Relaxed structures: O

In pure O, every O atom was replaced by S or Se. Each began in the structure of O, and the atoms and the lattice relaxed within its symmetry.

O (P42/mnm), spin-polarized, relaxed in PBEsol+D3(BJ) (GPAW) (doubtful: it relaxed to a cell whose proportions differ from the given one's by over 8%):
{"group": "P4_2/mnm", "cell": {"a": 4.557, "c": 3.791}, "sites": [["O", "4g", 0.094, 0.094, 0.5]]}

O (P42/mnm), spin-polarized, relaxed in HSE06+D3(BJ) (our DFT code):
{"group": "P4_2/mnm", "cell": {"a": 4.751, "c": 3.728}, "sites": [["O", "4g", 0.0886, 0.0886, 0.5]]}

O (P42/mnm), spin-polarized, relaxed in LDA (CP2K):
{"group": "P4_2/mnm", "cell": {"a": 4.258, "c": 3.392}, "sites": [["O", "4g", 0.1011, 0.1011, 0.5]]}

S (P42/mnm), unstable to distortion according to a learned potential, relaxed in r2SCAN+D3(BJ) (our DFT code) (doubtful):
{"group": "P4_2/mnm", "cell": {"a": 5.495, "c": 2.997}, "sites": [["S", "4g", 0.1213, 0.1213, 0.5]]}

S (P42/mnm), unstable to distortion according to a learned potential, relaxed in rVV10 (our DFT code):
{"group": "P4_2/mnm", "cell": {"a": 5.536, "c": 3.048}, "sites": [["S", "4g", 0.122, 0.122, 0.5]]}

S (P42/mnm), unstable to distortion according to a learned potential, relaxed in PBEsol+D3(BJ) (GPAW) (doubtful: it relaxed to a cell whose proportions differ from the given one's by over 8%):
{"group": "P4_2/mnm", "cell": {"a": 5.35, "c": 2.606}, "sites": [["S", "4g", 0.1296, 0.1296, 0.5]]}

S (P42/mnm), unstable to distortion according to a learned potential, relaxed in HSE06+D3(BJ) (our DFT code):
{"group": "P4_2/mnm", "cell": {"a": 5.358, "c": 2.922}, "sites": [["S", "4g", 0.1236, 0.1236, 0.5]]}

S (P42/mnm), unstable to distortion according to a learned potential, relaxed in LDA (CP2K):
{"group": "P4_2/mnm", "cell": {"a": 5.283, "c": 2.926}, "sites": [["S", "4g", 0.1268, 0.1268, 0.5]]}

Se (P42/mnm), unstable to distortion according to a learned potential, relaxed in r2SCAN+D3(BJ) (our DFT code) (doubtful):
{"group": "P4_2/mnm", "cell": {"a": 5.855, "c": 3.222}, "sites": [["Se", "4g", 0.1312, 0.1312, 0.5]]}

Se (P42/mnm), unstable to distortion according to a learned potential, relaxed in rVV10 (our DFT code):
{"group": "P4_2/mnm", "cell": {"a": 5.88, "c": 3.293}, "sites": [["Se", "4g", 0.1337, 0.1337, 0.5]]}

Se (P42/mnm), unstable to distortion according to a learned potential, relaxed in HSE06+D3(BJ) (our DFT code):
{"group": "P4_2/mnm", "cell": {"a": 5.641, "c": 3.133}, "sites": [["Se", "4g", 0.1357, 0.1357, 0.5]]}
